Relaxed structures: Cs5CuBi2

In Cs5CuBi2, a fraction x of the Cs atoms was replaced by K. Every composition used one cell of 8 atoms with 5 of these sites, and the atoms and the lattice relaxed.

Cs5CuBi2 (R-3m), relaxed in PBEsol (VASP):
{"group": "R-3m", "cell": {"a": 6.444, "c": 29.722}, "sites": [["Bi", "6c", 0, 0, 0.414], ["Cs", "3a", 0, 0, 0], ["Cs", "6c", 0, 0, 0.1412], ["Cs", "6c", 0, 0, 0.2841], ["Cu", "3b", 0, 0, 0.5]]}

Cs5CuBi2 (R-3m), relaxed in BEEF-vdW (VASP):
{"group": "R-3m", "cell": {"a": 6.745, "c": 31.156}, "sites": [["Bi", "6c", 0, 0, 0.4146], ["Cs", "3a", 0, 0, 0], ["Cs", "6c", 0, 0, 0.1397], ["Cs", "6c", 0, 0, 0.283], ["Cu", "3b", 0, 0, 0.5]]}

Cs5CuBi2 (R-3m), relaxed in PBEsol+D3(BJ) (SIESTA):
{"group": "R-3m", "cell": {"a": 6.223, "c": 28.966}, "sites": [["Bi", "6c", 0, 0, 0.4122], ["Cs", "3a", 0, 0, 0], ["Cs", "6c", 0, 0, 0.1432], ["Cs", "6c", 0, 0, 0.2837], ["Cu", "3b", 0, 0, 0.5]]}

Cs4KCuBi2 (R-3m), relaxed in PBEsol (VASP):
{"group": "R-3m", "cell": {"a": 6.42, "c": 29.488}, "sites": [["Bi", "6c", 0, 0, 0.4132], ["Cs", "6c", 0, 0, 0.1408], ["Cs", "6c", 0, 0, 0.2844], ["Cu", "3b", 0, 0, 0.5], ["K", "3a", 0, 0, 0]]}

Cs4KCuBi2 (R-3m), relaxed in r2SCAN (VASP):
{"group": "R-3m", "cell": {"a": 6.53, "c": 29.874}, "sites": [["Bi", "6c", 0, 0, 0.4139], ["Cs", "6c", 0, 0, 0.1419], ["Cs", "6c", 0, 0, 0.2846], ["Cu", "3b", 0, 0, 0.5], ["K", "3a", 0, 0, 0]]}

Cs4KCuBi2 (R-3m), relaxed in BEEF-vdW (VASP):
{"group": "R-3m", "cell": {"a": 6.695, "c": 30.772}, "sites": [["Bi", "6c", 0, 0, 0.4135], ["Cs", "6c", 0, 0, 0.1386], ["Cs", "6c", 0, 0, 0.2844], ["Cu", "3b", 0, 0, 0.5], ["K", "3a", 0, 0, 0]]}

Cs4KCuBi2 (R-3m), relaxed in PBEsol+D3(BJ) (SIESTA):
{"group": "R-3m", "cell": {"a": 6.203, "c": 28.734}, "sites": [["Bi", "6c", 0, 0, 0.4112], ["Cs", "6c", 0, 0, 0.1426], ["Cs", "6c", 0, 0, 0.2838], ["Cu", "3b", 0, 0, 0.5], ["K", "3a", 0, 0, 0]]}

Cs2K3CuBi2 (R3m), relaxed in PBEsol (VASP):
{"group": "R3m", "cell": {"a": 6.14, "c": 28.903}, "sites": [["Bi", "3a", 0, 0, 0.4085], ["Bi", "3a", 0, 0, 0.5854], ["Cs", "3a", 0, 0, 0.0016], ["Cs", "3a", 0, 0, 0.1417], ["Cu", "3a", 0, 0, 0.4971], ["K", "3a", 0, 0, 0.2823], ["K", "3a", 0, 0, 0.7178], ["K", "3a", 0, 0, 0.8656]]}

Cs2K3CuBi2 (R3m), relaxed in r2SCAN (VASP):
{"group": "R3m", "cell": {"a": 6.216, "c": 29.19}, "sites": [["Bi", "3a", 0, 0, 0.4152], ["Bi", "3a", 0, 0, 0.5912], ["Cs", "3a", 0, 0, 0.857], ["Cs", "3a", 0, 0, 0.9984], ["Cu", "3a", 0, 0, 0.5031], ["K", "3a", 0, 0, 0.1349], ["K", "3a", 0, 0, 0.2832], ["K", "3a", 0, 0, 0.7171]]}

Cs2K3CuBi2 (R3m), relaxed in BEEF-vdW (VASP):
{"group": "R3m", "cell": {"a": 6.363, "c": 30.223}, "sites": [["Bi", "3a", 0, 0, 0.4085], ["Bi", "3a", 0, 0, 0.5843], ["Cs", "3a", 0, 0, 0.0013], ["Cs", "3a", 0, 0, 0.1413], ["Cu", "3a", 0, 0, 0.4966], ["K", "3a", 0, 0, 0.2816], ["K", "3a", 0, 0, 0.7196], ["K", "3a", 0, 0, 0.8668]]}

Cs2K3CuBi2 (R3m), relaxed in PBEsol+D3(BJ) (SIESTA):
{"group": "R3m", "cell": {"a": 5.944, "c": 28.145}, "sites": [["Bi", "3a", 0, 0, 0.4073], ["Bi", "3a", 0, 0, 0.5882], ["Cs", "3a", 0, 0, 0.0009], ["Cs", "3a", 0, 0, 0.1434], ["Cu", "3a", 0, 0, 0.4979], ["K", "3a", 0, 0, 0.2824], ["K", "3a", 0, 0, 0.7169], ["K", "3a", 0, 0, 0.8631]]}

CsK4CuBi2 (R-3m), relaxed in PBEsol (VASP):
{"group": "R-3m", "cell": {"a": 6.042, "c": 28.896}, "sites": [["Bi", "6c", 0, 0, 0.412], ["Cs", "3a", 0, 0, 0], ["Cu", "3b", 0, 0, 0.5], ["K", "6c", 0, 0, 0.1366], ["K", "6c", 0, 0, 0.2804]]}

CsK4CuBi2 (R-3m), relaxed in r2SCAN (VASP):
{"group": "R-3m", "cell": {"a": 6.099, "c": 29.198}, "sites": [["Bi", "6c", 0, 0, 0.4126], ["Cs", "3a", 0, 0, 0], ["Cu", "3b", 0, 0, 0.5], ["K", "6c", 0, 0, 0.137], ["K", "6c", 0, 0, 0.2809]]}

CsK4CuBi2 (R-3m), relaxed in BEEF-vdW (VASP):
{"group": "R-3m", "cell": {"a": 6.237, "c": 30.197}, "sites": [["Bi", "6c", 0, 0, 0.4128], ["Cs", "3a", 0, 0, 0], ["Cu", "3b", 0, 0, 0.5], ["K", "6c", 0, 0, 0.136], ["K", "6c", 0, 0, 0.2783]]}

CsK4CuBi2 (R-3m), relaxed in PBEsol+D3(BJ) (SIESTA):
{"group": "R-3m", "cell": {"a": 5.86, "c": 28.14}, "sites": [["Bi", "6c", 0, 0, 0.4101], ["Cs", "3a", 0, 0, 0], ["Cu", "3b", 0, 0, 0.5], ["K", "6c", 0, 0, 0.1387], ["K", "6c", 0, 0, 0.2815]]}

K5CuBi2 (R-3m), relaxed in PBEsol (VASP):
{"group": "R-3m", "cell": {"a": 5.987, "c": 28.39}, "sites": [["Bi", "6c", 0, 0, 0.4103], ["Cu", "3b", 0, 0, 0.5], ["K", "3a", 0, 0, 0], ["K", "6c", 0, 0, 0.1354], ["K", "6c", 0, 0, 0.2824]]}

K5CuBi2 (R-3m), relaxed in r2SCAN (VASP):
{"group": "R-3m", "cell": {"a": 6.031, "c": 28.619}, "sites": [["Bi", "6c", 0, 0, 0.4107], ["Cu", "3b", 0, 0, 0.5], ["K", "3a", 0, 0, 0], ["K", "6c", 0, 0, 0.1359], ["K", "6c", 0, 0, 0.2829]]}

K5CuBi2 (R-3m), relaxed in BEEF-vdW (VASP):
{"group": "R-3m", "cell": {"a": 6.17, "c": 29.469}, "sites": [["Bi", "6c", 0, 0, 0.4106], ["Cu", "3b", 0, 0, 0.5], ["K", "3a", 0, 0, 0], ["K", "6c", 0, 0, 0.1347], ["K", "6c", 0, 0, 0.2819]]}

K5CuBi2 (R-3m), relaxed in PBEsol+D3(BJ) (SIESTA):
{"group": "R-3m", "cell": {"a": 5.803, "c": 27.694}, "sites": [["Bi", "6c", 0, 0, 0.4085], ["Cu", "3b", 0, 0, 0.5], ["K", "3a", 0, 0, 0], ["K", "6c", 0, 0, 0.1374], ["K", "6c", 0, 0, 0.2824]]}
